Relaxed structures: LiSrZnF6

Biaxial strain was applied to LiSrZnF6 in the (0001) plane. Positive strain is tensile. The atoms and the rest of the lattice relaxed, so that the only stress is the imposed one.

LiSrZnF6 (P312), relaxed in WC (GPAW):
{"group": "P312", "cell": {"a": 5.176, "c": 5.216}, "sites": [["F", "6l", 0.3441, 0.0415, 0.7862], ["Li", "1a", 0, 0, 0], ["Sr", "1d", "1/3", "2/3", 0.5], ["Zn", "1e", "2/3", "1/3", 0]]}

LiSrZnF6 (P312), relaxed in HISS (our DFT code):
{"group": "P312", "cell": {"a": 5.161, "c": 5.234}, "sites": [["F", "6l", 0.3433, 0.0423, 0.7888], ["Li", "1a", 0, 0, 0], ["Sr", "1d", "1/3", "2/3", 0.5], ["Zn", "1e", "2/3", "1/3", 0]]}

LiSrZnF6 (P312), relaxed in HSE06 (our DFT code):
{"group": "P312", "cell": {"a": 5.183, "c": 5.246}, "sites": [["F", "6l", 0.3419, 0.0419, 0.7878], ["Li", "1a", 0, 0, 0], ["Sr", "1d", "1/3", "2/3", 0.5], ["Zn", "1e", "2/3", "1/3", 0]]}

LiSrZnF6 (P312), -0.75% biaxial strain in the (0001) plane, relaxed in r2SCAN (our DFT code):
{"group": "P312", "cell": {"a": 5.095, "c": 5.276}, "sites": [["F", "6l", 0.3402, 0.0429, 0.7881], ["Li", "1a", 0, 0, 0], ["Sr", "1d", "1/3", "2/3", 0.5], ["Zn", "1e", "2/3", "1/3", 0]]}

LiSrZnF6 (P312), -0.75% biaxial strain in the (0001) plane, relaxed in PBEsol (our DFT code):
{"group": "P312", "cell": {"a": 5.109, "c": 5.249}, "sites": [["F", "6l", 0.3405, 0.0412, 0.7866], ["Li", "1a", 0, 0, 0], ["Sr", "1d", "1/3", "2/3", 0.5], ["Zn", "1e", "2/3", "1/3", 0]]}

LiSrZnF6 (P312), -0.75% biaxial strain in the (0001) plane, relaxed in WC (GPAW):
{"group": "P312", "cell": {"a": 5.137, "c": 5.258}, "sites": [["F", "6l", 0.343, 0.041, 0.7865], ["Li", "1a", 0, 0, 0], ["Sr", "1d", "1/3", "2/3", 0.5], ["Zn", "1e", "2/3", "1/3", 0]]}

LiSrZnF6 (P312), -0.75% biaxial strain in the (0001) plane, relaxed in HSE06 (our DFT code):
{"group": "P312", "cell": {"a": 5.144, "c": 5.285}, "sites": [["F", "6l", 0.3408, 0.0415, 0.788], ["Li", "1a", 0, 0, 0], ["Sr", "1d", "1/3", "2/3", 0.5], ["Zn", "1e", "2/3", "1/3", 0]]}

LiSrZnF6 (P312), +0.75% biaxial strain in the (0001) plane, relaxed in r2SCAN (our DFT code):
{"group": "P312", "cell": {"a": 5.172, "c": 5.194}, "sites": [["F", "6l", 0.3425, 0.0439, 0.7874], ["Li", "1a", 0, 0, 0], ["Sr", "1d", "1/3", "2/3", 0.5], ["Zn", "1e", "2/3", "1/3", 0]]}

LiSrZnF6 (P312), +0.75% biaxial strain in the (0001) plane, relaxed in PBEsol (our DFT code):
{"group": "P312", "cell": {"a": 5.187, "c": 5.168}, "sites": [["F", "6l", 0.3428, 0.0419, 0.7861], ["Li", "1a", 0, 0, 0], ["Sr", "1d", "1/3", "2/3", 0.5], ["Zn", "1e", "2/3", "1/3", 0]]}

LiSrZnF6 (P312), +0.75% biaxial strain in the (0001) plane, relaxed in WC (GPAW):
{"group": "P312", "cell": {"a": 5.214, "c": 5.174}, "sites": [["F", "6l", 0.3452, 0.0418, 0.786], ["Li", "1a", 0, 0, 0], ["Sr", "1d", "1/3", "2/3", 0.5], ["Zn", "1e", "2/3", "1/3", 0]]}

LiSrZnF6 (P312), +0.75% biaxial strain in the (0001) plane, relaxed in HSE06 (our DFT code):
{"group": "P312", "cell": {"a": 5.222, "c": 5.207}, "sites": [["F", "6l", 0.3431, 0.0422, 0.7875], ["Li", "1a", 0, 0, 0], ["Sr", "1d", "1/3", "2/3", 0.5], ["Zn", "1e", "2/3", "1/3", 0]]}

LiSrZnF6 (P312), +1.5% biaxial strain in the (0001) plane, relaxed in r2SCAN (our DFT code):
{"group": "P312", "cell": {"a": 5.21, "c": 5.153}, "sites": [["F", "6l", 0.3437, 0.0443, 0.7871], ["Li", "1a", 0, 0, 0], ["Sr", "1d", "1/3", "2/3", 0.5], ["Zn", "1e", "2/3", "1/3", 0]]}

LiSrZnF6 (P312), +1.5% biaxial strain in the (0001) plane, relaxed in PBEsol (our DFT code):
{"group": "P312", "cell": {"a": 5.225, "c": 5.127}, "sites": [["F", "6l", 0.344, 0.0422, 0.7859], ["Li", "1a", 0, 0, 0], ["Sr", "1d", "1/3", "2/3", 0.5], ["Zn", "1e", "2/3", "1/3", 0]]}

LiSrZnF6 (P312), +1.5% biaxial strain in the (0001) plane, relaxed in WC (GPAW):
{"group": "P312", "cell": {"a": 5.253, "c": 5.132}, "sites": [["F", "6l", 0.3464, 0.0422, 0.7858], ["Li", "1a", 0, 0, 0], ["Sr", "1d", "1/3", "2/3", 0.5], ["Zn", "1e", "2/3", "1/3", 0]]}

LiSrZnF6 (P312), +1.5% biaxial strain in the (0001) plane, relaxed in HISS (our DFT code):
{"group": "P312", "cell": {"a": 5.238, "c": 5.156}, "sites": [["F", "6l", 0.3457, 0.043, 0.7883], ["Li", "1a", 0, 0, 0], ["Sr", "1d", "1/3", "2/3", 0.5], ["Zn", "1e", "2/3", "1/3", 0]]}

LiSrZnF6 (P312), +1.5% biaxial strain in the (0001) plane, relaxed in HSE06 (our DFT code):
{"group": "P312", "cell": {"a": 5.261, "c": 5.168}, "sites": [["F", "6l", 0.3443, 0.0425, 0.7873], ["Li", "1a", 0, 0, 0], ["Sr", "1d", "1/3", "2/3", 0.5], ["Zn", "1e", "2/3", "1/3", 0]]}

LiSrZnF6 (P312), +1.5% biaxial strain in the (0001) plane, other dimensions held, relaxed in r2SCAN (our DFT code):
{"group": "P312", "cell": {"a": 5.21, "c": 5.235}, "sites": [["F", "6l", 0.3446, 0.0432, 0.789], ["Li", "1a", 0, 0, 0], ["Sr", "1d", "1/3", "2/3", 0.5], ["Zn", "1e", "2/3", "1/3", 0]]}

LiSrZnF6 (P312), +1.5% biaxial strain in the (0001) plane, other dimensions held, relaxed in PBEsol (our DFT code):
{"group": "P312", "cell": {"a": 5.225, "c": 5.209}, "sites": [["F", "6l", 0.3449, 0.0413, 0.7877], ["Li", "1a", 0, 0, 0], ["Sr", "1d", "1/3", "2/3", 0.5], ["Zn", "1e", "2/3", "1/3", 0]]}

LiSrZnF6 (P312), +1.5% biaxial strain in the (0001) plane, other dimensions held, relaxed in WC (GPAW):
{"group": "P312", "cell": {"a": 5.253, "c": 5.216}, "sites": [["F", "6l", 0.3472, 0.0413, 0.7876], ["Li", "1a", 0, 0, 0], ["Sr", "1d", "1/3", "2/3", 0.5], ["Zn", "1e", "2/3", "1/3", 0]]}

LiSrZnF6 (P312), +1.5% biaxial strain in the (0001) plane, other dimensions held, relaxed in HSE06 (our DFT code):
{"group": "P312", "cell": {"a": 5.261, "c": 5.246}, "sites": [["F", "6l", 0.345, 0.0417, 0.789], ["Li", "1a", 0, 0, 0], ["Sr", "1d", "1/3", "2/3", 0.5], ["Zn", "1e", "2/3", "1/3", 0]]}
